Relaxed structures: TiNbMo2

Films of TiNbMo2 with (010) faces were cut to different thicknesses. Each has the bulk's composition, and bare surfaces. Indices refer to the conventional cell of the ordered crystal (Imm2). The in-plane lattice was held at the bulk's, and all atoms relaxed.

TiNbMo2 (Imm2), relaxed in LDA (SIESTA):
{"group": "Imm2", "cell": {"a": 3.143, "b": 4.398, "c": 9.057}, "sites": [["Mo", "2a", 0, 0, 0.2423], ["Mo", "2b", 0, 0.5, 0.5057], ["Nb", "2a", 0, 0, 0.7572], ["Ti", "2b", 0, 0.5, 0.9948]]}

The (010) surface of TiNbMo2 (Imm2), 4.4 Å film, relaxed in PBEsol (VASP):
8
Lattice="9.0993 0 0 0 3.1562 0 0 0 15.2112" pbc="T T F"
Ti 0.104 0 6.5
Nb 6.719 1.578 6.48
Mo 4.459 0 6.704
Mo 2.368 1.578 6.722
Mo 6.917 0 8.489
Mo 9.009 1.578 8.508
Nb 2.169 0 8.731
Ti 4.653 1.578 8.711

The (010) surface of TiNbMo2 (Imm2), 4.4 Å film, relaxed in LDA (SIESTA):
8
Lattice="9.0568 0 0 0 3.1434 0 0 0 15.2112" pbc="T T F"
Ti 0.102 0 6.507
Nb 6.688 1.572 6.481
Mo 4.441 0 6.708
Mo 2.354 1.572 6.722
Mo 6.883 0 8.49
Mo 8.97 1.572 8.503
Nb 2.159 0 8.73
Ti 4.631 1.572 8.704

The (010) surface of TiNbMo2 (Imm2), 6.6 Å film, relaxed in PBEsol (VASP):
12
Lattice="9.0993 0 0 0 3.1562 0 0 0 17.4224" pbc="T T F"
Mo 4.465 0 6.543
Mo 2.423 1.578 6.55
Nb 6.689 1.578 6.531
Ti 0.077 0 6.605
Nb 2.281 0 8.711
Mo 6.822 0 8.711
Ti 4.577 1.578 8.711
Mo 9.058 1.578 8.711
Ti 0.077 0 10.817
Mo 4.465 0 10.88
Mo 2.423 1.578 10.873
Nb 6.689 1.578 10.891

The (010) surface of TiNbMo2 (Imm2), 6.6 Å film, relaxed in LDA (SIESTA):
12
Lattice="9.0568 0 0 0 3.1434 0 0 0 17.4224" pbc="T T F"
Nb 6.661 1.572 6.54
Ti 0.071 0 6.616
Mo 4.455 0 6.55
Mo 2.402 1.572 6.566
Nb 2.27 0 8.711
Mo 6.789 0 8.711
Ti 4.558 1.572 8.711
Mo 9.017 1.572 8.711
Ti 0.071 0 10.807
Mo 4.455 0 10.872
Mo 2.402 1.572 10.856
Nb 6.661 1.572 10.882

The (010) surface of TiNbMo2 (Imm2), 8.8 Å film, relaxed in PBEsol (VASP):
16
Lattice="9.0993 0 0 0 3.1562 0 0 0 19.6336" pbc="T T F"
Nb 6.664 1.578 6.53
Ti 0.112 0 6.583
Mo 4.459 0 6.611
Mo 2.418 1.578 6.619
Mo 6.846 0 8.631
Mo 9.063 1.578 8.632
Nb 2.253 0 8.751
Ti 4.582 1.578 8.775
Ti 0.032 0 10.859
Nb 6.803 1.578 10.883
Mo 4.514 0 11.002
Mo 2.297 1.578 11.002
Mo 6.967 0 13.014
Mo 9.009 1.578 13.022
Nb 2.114 0 13.104
Ti 4.662 1.578 13.051

The (010) surface of TiNbMo2 (Imm2), 8.8 Å film, relaxed in LDA (SIESTA):
16
Lattice="9.0568 0 0 0 3.1434 0 0 0 19.6336" pbc="T T F"
Nb 6.637 1.572 6.547
Ti 0.104 0 6.601
Mo 4.443 0 6.625
Mo 2.402 1.572 6.636
Mo 6.812 0 8.643
Mo 9.023 1.572 8.64
Nb 2.246 0 8.756
Ti 4.56 1.572 8.778
Ti 0.032 0 10.856
Nb 6.774 1.572 10.878
Mo 4.495 0 10.993
Mo 2.284 1.572 10.991
Mo 6.931 0 12.998
Ti 4.633 1.572 13.033
Mo 8.971 1.572 13.008
Nb 2.108 0 13.087
